Relaxed structures: CoAgAl2

Films of CoAgAl2 with (100) faces were cut to different thicknesses. Each has the bulk's composition, and bare surfaces. The in-plane lattice was held at the bulk's, and all atoms relaxed.

CoAgAl2 (I-4m2), relaxed in r2SCAN:
{"group": "I-4m2", "cell": {"a": 3.664, "c": 8.162}, "sites": [["Ag", "2b", 0, 0, 0.5], ["Al", "2a", 0, 0, 0], ["Al", "2d", 0, 0.5, 0.75], ["Co", "2c", 0, 0.5, 0.25]]}

CoAgAl2 (I-4m2), relaxed in r2SCAN+rVV10:
{"group": "I-4m2", "cell": {"a": 3.656, "c": 8.137}, "sites": [["Ag", "2b", 0, 0, 0.5], ["Al", "2a", 0, 0, 0], ["Al", "2d", 0, 0.5, 0.75], ["Co", "2c", 0, 0.5, 0.25]]}

The (100) surface of CoAgAl2 (I-4m2), 5.5 Å film, relaxed in r2SCAN:
12
Lattice="3.6644 0 0 0 8.162 0 0 0 16.6543" pbc="T T F"
Al 1.832 4.44 6.332
Ag 1.832 8.1 6.316
Al 0 1.989 6.63
Co 0 6.069 6.832
Co 1.832 1.857 8.327
Ag 0 3.917 8.327
Al 1.832 6.139 8.327
Al 0 8.106 8.327
Co 0 6.069 9.823
Al 0 1.989 10.024
Al 1.832 4.44 10.322
Ag 1.832 8.1 10.338

The (100) surface of CoAgAl2 (I-4m2), 5.5 Å film, relaxed in PBEsol:
12
Lattice="3.654 0 0 0 8.1498 0 0 0 16.6543" pbc="T T F"
Al 1.827 4.438 6.326
Ag 1.827 8.082 6.337
Al 0 1.983 6.619
Co 0 6.067 6.834
Co 1.827 1.849 8.327
Ag 0 3.908 8.327
Al 1.827 6.128 8.327
Al 0 8.099 8.327
Co 0 6.067 9.82
Al 0 1.983 10.036
Al 1.827 4.438 10.328
Ag 1.827 8.082 10.318

The (100) surface of CoAgAl2 (I-4m2), 5.5 Å film, relaxed in r2SCAN+rVV10:
12
Lattice="3.6556 0 0 0 8.1369 0 0 0 16.6543" pbc="T T F"
Al 1.828 4.421 6.33
Ag 1.828 8.072 6.322
Al 0 1.986 6.621
Co 0 6.053 6.832
Co 1.828 1.855 8.327
Ag 0 3.905 8.327
Al 1.828 6.116 8.327
Al 0 8.087 8.327
Co 0 6.053 9.823
Al 0 1.986 10.033
Al 1.828 4.421 10.325
Ag 1.828 8.072 10.332

The (100) surface of CoAgAl2 (I-4m2), 7.3 Å film, relaxed in r2SCAN:
16
Lattice="3.6644 0 0 0 8.162 0 0 0 18.4815" pbc="T T F"
Al 1.832 5.207 5.956
Ag 1.832 8.08 6.381
Al 0 1.702 6.763
Co 0 6.237 6.923
Ag 0 3.864 7.924
Al 1.832 6.012 8.439
Co 1.832 1.74 8.544
Al 0 7.968 8.553
Al 1.832 3.887 9.928
Co 0 5.821 9.937
Al 0 1.931 10.042
Ag 1.832 7.945 10.558
Co 1.832 2.156 11.558
Al 1.832 5.783 11.719
Ag 0 3.999 12.1
Al 0 1.126 12.526

The (100) surface of CoAgAl2 (I-4m2), 7.3 Å film, relaxed in PBEsol:
16
Lattice="3.654 0 0 0 8.1498 0 0 0 18.4815" pbc="T T F"
Al 1.827 5.097 6.003
Ag 1.827 8.068 6.397
Al 0 1.734 6.715
Co 0 6.225 6.921
Ag 0 3.866 7.952
Al 1.827 6.024 8.444
Co 1.827 1.751 8.532
Al 0 7.983 8.528
Co 0 5.826 9.949
Al 0 1.949 10.037
Al 1.827 3.908 9.954
Ag 1.827 7.941 10.53
Co 1.827 2.15 11.561
Al 1.827 5.809 11.766
Ag 0 3.993 12.084
Al 0 1.022 12.479

The (100) surface of CoAgAl2 (I-4m2), 7.3 Å film, relaxed in r2SCAN+rVV10:
16
Lattice="3.6556 0 0 0 8.1369 0 0 0 18.4815" pbc="T T F"
Al 1.828 5.155 5.967
Ag 1.828 8.053 6.387
Al 0 1.717 6.738
Co 0 6.211 6.921
Ag 0 3.853 7.947
Al 1.828 5.997 8.436
Co 1.828 1.743 8.542
Al 0 7.955 8.535
Al 1.828 3.887 9.947
Co 0 5.811 9.939
Al 0 1.928 10.045
Ag 1.828 7.922 10.535
Co 1.828 2.142 11.561
Al 1.828 5.786 11.744
Ag 0 3.985 12.095
Al 0 1.087 12.515

The (100) surface of CoAgAl2 (I-4m2), 9.1 Å film, relaxed in r2SCAN:
20
Lattice="3.6644 0 0 0 8.162 0 0 0 20.3086" pbc="T T F"
Ag 1.832 8.134 6.312
Al 1.832 4.529 6.354
Al 0 2.069 6.645
Co 0 6.118 6.881
Al 0 8.133 8.235
Ag 0 3.975 8.334
Co 1.832 1.947 8.358
Al 1.832 6.101 8.447
Al 0 1.926 10.154
Al 1.832 3.933 10.154
Co 0 6.044 10.154
Ag 1.832 8.109 10.154
Al 1.832 6.101 11.861
Co 1.832 1.947 11.951
Ag 0 3.975 11.975
Al 0 8.133 12.073
Co 0 6.118 13.428
Al 0 2.069 13.663
Al 1.832 4.529 13.954
Ag 1.832 8.134 13.996

The (100) surface of CoAgAl2 (I-4m2), 9.1 Å film, relaxed in PBEsol:
20
Lattice="3.654 0 0 0 8.1498 0 0 0 20.3086" pbc="T T F"
Al 1.827 4.624 6.287
Ag 1.827 8.127 6.343
Al 0 2.036 6.642
Co 0 6.136 6.885
Ag 0 3.959 8.288
Al 0 8.114 8.259
Co 1.827 1.924 8.406
Al 1.827 6.067 8.46
Al 0 1.923 10.154
Al 1.827 3.913 10.154
Co 0 5.997 10.154
Ag 1.827 8.062 10.154
Al 1.827 6.067 11.849
Co 1.827 1.924 11.902
Ag 0 3.959 12.021
Al 0 8.114 12.05
Co 0 6.136 13.424
Al 0 2.036 13.667
Al 1.827 4.624 14.022
Ag 1.827 8.127 13.965

The (100) surface of CoAgAl2 (I-4m2), 9.1 Å film, relaxed in r2SCAN+rVV10:
20
Lattice="3.6556 0 0 0 8.1369 0 0 0 20.3086" pbc="T T F"
Ag 1.828 8.109 6.32
Al 1.828 4.501 6.354
Al 0 2.067 6.638
Co 0 6.1 6.879
Al 0 8.112 8.238
Ag 0 3.965 8.339
Co 1.828 1.943 8.362
Al 1.828 6.081 8.445
Al 0 1.921 10.154
Al 1.828 3.925 10.154
Co 0 6.026 10.154
Ag 1.828 8.082 10.154
Co 1.828 1.943 11.946
Al 1.828 6.081 11.864
Ag 0 3.965 11.97
Al 0 8.112 12.071
Co 0 6.1 13.43
Al 0 2.067 13.67
Al 1.828 4.501 13.954
Ag 1.828 8.109 13.988

The (100) surface of CoAgAl2 (I-4m2), 11.0 Å film, relaxed in r2SCAN:
24
Lattice="3.6644 0 0 0 8.162 0 0 0 22.1358" pbc="T T F"
Al 1.832 5.298 5.935
Ag 1.832 8.152 6.369
Al 0 1.875 6.781
Co 0 6.256 6.917
Ag 0 3.951 8.076
Al 0 8.069 8.417
Co 1.832 1.848 8.461
Al 1.832 6.02 8.452
Al 1.832 3.879 9.998
Co 0 5.966 10.03
Al 0 1.874 10.226
Ag 1.832 8.026 10.285
Ag 0 3.945 11.851
Al 1.832 5.955 11.91
Co 1.832 1.885 12.106
Al 0 7.96 12.138
Al 0 1.939 13.684
Al 1.832 3.988 13.719
Co 0 5.929 13.675
Ag 1.832 8.032 14.06
Co 1.832 2.175 15.219
Al 1.832 5.956 15.355
Ag 0 4.071 15.767
Al 0 1.217 16.201

The (100) surface of CoAgAl2 (I-4m2), 11.0 Å film, relaxed in PBEsol:
24
Lattice="3.654 0 0 0 8.1498 0 0 0 22.1358" pbc="T T F"
Al 1.827 5.109 6.052
Ag 1.827 8.131 6.385
Al 0 1.897 6.733
Co 0 6.244 6.926
Ag 0 3.949 8.09
Al 0 8.088 8.404
Co 1.827 1.863 8.457
Al 1.827 6.053 8.473
Al 1.827 3.891 10.001
Co 0 5.973 10.049
Al 0 1.89 10.226
Ag 1.827 8.035 10.281
Ag 0 3.96 11.855
Al 1.827 5.965 11.91
Co 1.827 1.898 12.087
Al 0 7.966 12.135
Al 0 1.978 13.662
Al 1.827 4.013 13.732
Co 0 5.938 13.679
Ag 1.827 8.024 14.046
Co 1.827 2.169 15.21
Al 1.827 5.972 15.402
Ag 0 4.056 15.751
Al 0 1.034 16.083

The (100) surface of CoAgAl2 (I-4m2), 11.0 Å film, relaxed in r2SCAN+rVV10:
24
Lattice="3.6556 0 0 0 8.1369 0 0 0 22.1358" pbc="T T F"
Al 1.828 5.239 5.961
Ag 1.828 8.121 6.376
Al 0 1.883 6.766
Co 0 6.233 6.926
Ag 0 3.938 8.097
Al 0 8.055 8.412
Co 1.828 1.847 8.459
Al 1.828 6.007 8.461
Al 1.828 3.872 10.01
Co 0 5.952 10.041
Al 0 1.873 10.225
Ag 1.828 8.006 10.279
Ag 0 3.937 11.857
Al 1.828 5.942 11.911
Co 1.828 1.884 12.094
Al 0 7.941 12.126
Al 0 1.939 13.675
Al 1.828 3.987 13.724
Co 0 5.916 13.677
Ag 1.828 8.006 14.039
Co 1.828 2.164 15.209
Al 1.828 5.952 15.37
Ag 0 4.053 15.76
Al 0 1.17 16.174
